Tetragonal Ni2NCl from first principles

This crystal was built from Pd2NBr (P42; itself made from PdSe by substitution) by replacing Br by Cl, then replacing Pd by Ni.

We optimised the atoms and lattice with plane-wave PBE in VASP, keeping the symmetry. For comparison we relaxed it with the machine-learned potential SevenNet-l3i5.

Computing times, on virtual CPUs of a shared server
Method | k-points | One run
PBE (VASP) | 4×4×5 | 4.1 min on 2 CPUs
SevenNet-l3i5 | n/a | under 1 s on 1 CPU
One run is the wall time to compute the 16-atom cell from scratch, at fixed geometry with those k-points, plus any analysis of its bands, orbitals and charges, which differs between methods.

The properties listed below are for a state with no moment on Ni.

The crystal is tetragonal (P42). Its primitive cell in POSCAR format:
Ni2NCl
1.0
6.9127 0 0
0 6.9127 0
0 0 4.8714
N Cl Ni
4 4 8
Direct
0.0266 0.7499 0.1959
0.2501 0.0266 0.6959
0.7499 0.9734 0.6959
0.9734 0.2501 0.1959
0.2475 0.487 0.7744
0.513 0.2475 0.2744
0.487 0.7525 0.2744
0.7525 0.513 0.7744
0.2547 0.8375 0.9792
0.1625 0.2547 0.4792
0.8375 0.7453 0.4792
0.7453 0.1625 0.9792
0.5 0 0.6136
0 0.5 0.1136
0 0 0.7374
0 0 0.2374

At 0 K, SevenNet-l3i5 finds it unstable, with imaginary vibration in a supercell of 32 atoms (down to 58i cm⁻¹). In PBE it is unstable against its elements.

Band gap (eV): PBE gives 0.08
Formation energy (eV/atom): PBE gives 0.099, SevenNet-l3i5 gives 0.155
Volume per atom (Å³): PBE gives 14.55, SevenNet-l3i5 gives 14.14
Bulk modulus (GPa): SevenNet-l3i5 gives 105

The PBE gap is so narrow that the bands may be crossed or inverted.